Relaxed structures: Ag2Zn3Al3

In Ag2Zn3Al3, every Al atom was replaced by Ga, In or Tl. Each began in the structure of Ag2Zn3Al3, and the atoms and the lattice relaxed within its symmetry.

Ag2Zn3Al3 (R32), relaxed in PBEsol (our DFT code):
{"group": "R32", "cell": {"a": 7.063, "c": 8.668}, "sites": [["Ag", "6c", 0, 0, 0.253], ["Al", "9e", 0, 0.7461, 0.5], ["Zn", "9d", 0, 0.2469, 0]]}

Ag2Zn3Al3 (R32), relaxed in vdW-DF-cx (VASP):
{"group": "R32", "cell": {"a": 7.095, "c": 8.703}, "sites": [["Ag", "6c", 0, 0, 0.2534], ["Al", "9e", 0, 0.746, 0.5], ["Zn", "9d", 0, 0.2463, 0]]}

Ag2Zn3Al3 (R32), relaxed in r2SCAN+SOC (our DFT code):
{"group": "R32", "cell": {"a": 7.091, "c": 8.691}, "sites": [["Ag", "6c", 0, 0, 0.2522], ["Al", "9e", 0, 0.7471, 0.5], ["Zn", "9d", 0, 0.248, 0]]}

Ag2Zn3Al3 (R32), relaxed in OFR2 (VASP):
{"group": "R32", "cell": {"a": 7.059, "c": 8.659}, "sites": [["Ag", "6c", 0, 0, 0.2526], ["Al", "9e", 0, 0.747, 0.5], ["Zn", "9d", 0, 0.2467, 0]]}

Ag2Zn3Al3 (R32), relaxed in HSEsol (our DFT code):
{"group": "R32", "cell": {"a": 7.084, "c": 8.686}, "sites": [["Ag", "6c", 0, 0, 0.2523], ["Al", "9e", 0, 0.7481, 0.5], ["Zn", "9d", 0, 0.2478, 0]]}

Ag2Zn3Al3 (R32), relaxed in HSE06 (our DFT code):
{"group": "R32", "cell": {"a": 7.166, "c": 8.788}, "sites": [["Ag", "6c", 0, 0, 0.2523], ["Al", "9e", 0, 0.7494, 0.5], ["Zn", "9d", 0, 0.2481, 0]]}

Ag2Zn3Al3 (R32), relaxed in LDA (SIESTA):
{"group": "R32", "cell": {"a": 6.965, "c": 8.556}, "sites": [["Ag", "6c", 0, 0, 0.2535], ["Al", "9e", 0, 0.7448, 0.5], ["Zn", "9d", 0, 0.2421, 0]]}

Ag2Zn3Ga3 (R32), relaxed in PBEsol (our DFT code):
{"group": "R32", "cell": {"a": 7.106, "c": 8.651}, "sites": [["Ag", "6c", 0, 0, 0.2501], ["Ga", "9e", 0, 0.7467, 0.5], ["Zn", "9d", 0, 0.2477, 0]]}

Ag2Zn3Ga3 (R32), relaxed in HSE06 (our DFT code):
{"group": "R32", "cell": {"a": 7.224, "c": 8.811}, "sites": [["Ag", "6c", 0, 0, 0.249], ["Ga", "9e", 0, 0.7499, 0.5], ["Zn", "9d", 0, 0.2491, 0]]}

Ag2Zn3Ga3 (R32), relaxed in LDA (SIESTA):
{"group": "R32", "cell": {"a": 7.016, "c": 8.538}, "sites": [["Ag", "6c", 0, 0, 0.2503], ["Ga", "9e", 0, 0.7459, 0.5], ["Zn", "9d", 0, 0.2441, 0]]}

Ag2Zn3In3 (R32), unstable to distortion according to a learned potential, relaxed in PBEsol (our DFT code):
{"group": "R32", "cell": {"a": 7.476, "c": 9.178}, "sites": [["Ag", "6c", 0, 0, 0.245], ["In", "9e", 0, 0.749, 0.5], ["Zn", "9d", 0, 0.2298, 0]]}

Ag2Zn3In3 (R32), unstable to distortion according to a learned potential, relaxed in HSE06 (our DFT code):
{"group": "R32", "cell": {"a": 7.606, "c": 9.329}, "sites": [["Ag", "6c", 0, 0, 0.2444], ["In", "9e", 0, 0.7481, 0.5], ["Zn", "9d", 0, 0.2371, 0]]}

Ag2Zn3In3 (R32), unstable to distortion according to a learned potential, relaxed in LDA (SIESTA):
{"group": "R32", "cell": {"a": 7.361, "c": 9.096}, "sites": [["Ag", "6c", 0, 0, 0.2451], ["In", "9e", 0, 0.7501, 0.5], ["Zn", "9d", 0, 0.2244, 0]]}

Ag2Zn3Tl3 (R32), unstable to distortion according to a learned potential, relaxed in PBEsol (our DFT code):
{"group": "R32", "cell": {"a": 7.713, "c": 9.296}, "sites": [["Ag", "6c", 0, 0, 0.2398], ["Tl", "9e", 0, 0.7551, 0.5], ["Zn", "9d", 0, 0.2147, 0]]}

Ag2Zn3Tl3 (R32), unstable to distortion according to a learned potential, relaxed in vdW-DF-cx (VASP):
{"group": "R32", "cell": {"a": 7.758, "c": 9.319}, "sites": [["Ag", "6c", 0, 0, 0.2386], ["Tl", "9e", 0, 0.7554, 0.5], ["Zn", "9d", 0, 0.2181, 0]]}

Ag2Zn3Tl3 (R32), unstable to distortion according to a learned potential, relaxed in r2SCAN+SOC (our DFT code):
{"group": "R32", "cell": {"a": 7.79, "c": 9.39}, "sites": [["Ag", "6c", 0, 0, 0.2407], ["Tl", "9e", 0, 0.7558, 0.5], ["Zn", "9d", 0, 0.2089, 0]]}

Ag2Zn3Tl3 (R32), unstable to distortion according to a learned potential, relaxed in OFR2 (VASP):
{"group": "R32", "cell": {"a": 7.749, "c": 9.315}, "sites": [["Ag", "6c", 0, 0, 0.2399], ["Tl", "9e", 0, 0.756, 0.5], ["Zn", "9d", 0, 0.211, 0]]}

Ag2Zn3Tl3 (R32), unstable to distortion according to a learned potential, relaxed in HSEsol (our DFT code):
{"group": "R32", "cell": {"a": 7.659, "c": 9.337}, "sites": [["Ag", "6c", 0, 0, 0.2396], ["Tl", "9e", 0, 0.7516, 0.5], ["Zn", "9d", 0, 0.2279, 0]]}

Ag2Zn3Tl3 (R32), unstable to distortion according to a learned potential, relaxed in HSE06 (our DFT code):
{"group": "R32", "cell": {"a": 7.816, "c": 9.488}, "sites": [["Ag", "6c", 0, 0, 0.2389], ["Tl", "9e", 0, 0.7532, 0.5], ["Zn", "9d", 0, 0.2251, 0]]}

Ag2Zn3Tl3 (R32), unstable to distortion according to a learned potential, relaxed in LDA (SIESTA):
{"group": "R32", "cell": {"a": 7.567, "c": 9.247}, "sites": [["Ag", "6c", 0, 0, 0.2408], ["Tl", "9e", 0, 0.7547, 0.5], ["Zn", "9d", 0, 0.2127, 0]]}

Ag2Zn3In3 (R32), held on the lattice of Ag2Zn3Al3, relaxed in r2SCAN (our DFT code):
{"group": "R32", "cell": {"a": 7.093, "c": 8.693}, "sites": [["Ag", "6c", 0, 0, 0.2433], ["In", "9e", 0, 0.7472, 0.5], ["Zn", "9d", 0, 0.2431, 0]]}

Ag2Zn3In3 (R32), held on the lattice of Ag2Zn3Al3, relaxed in PBEsol (our DFT code):
{"group": "R32", "cell": {"a": 7.063, "c": 8.668}, "sites": [["Ag", "6c", 0, 0, 0.2435], ["In", "9e", 0, 0.7473, 0.5], ["Zn", "9d", 0, 0.2433, 0]]}

Ag2Zn3In3 (R32), held on the lattice of Ag2Zn3Al3, relaxed in HSE06 (our DFT code):
{"group": "R32", "cell": {"a": 7.167, "c": 8.789}, "sites": [["Ag", "6c", 0, 0, 0.2434], ["In", "9e", 0, 0.7475, 0.5], ["Zn", "9d", 0, 0.2447, 0]]}

Ag2Zn3In3 (R32), held on the lattice of Ag2Zn3Al3, relaxed in LDA (SIESTA):
{"group": "R32", "cell": {"a": 6.966, "c": 8.555}, "sites": [["Ag", "6c", 0, 0, 0.2427], ["In", "9e", 0, 0.7485, 0.5], ["Zn", "9d", 0, 0.2401, 0]]}
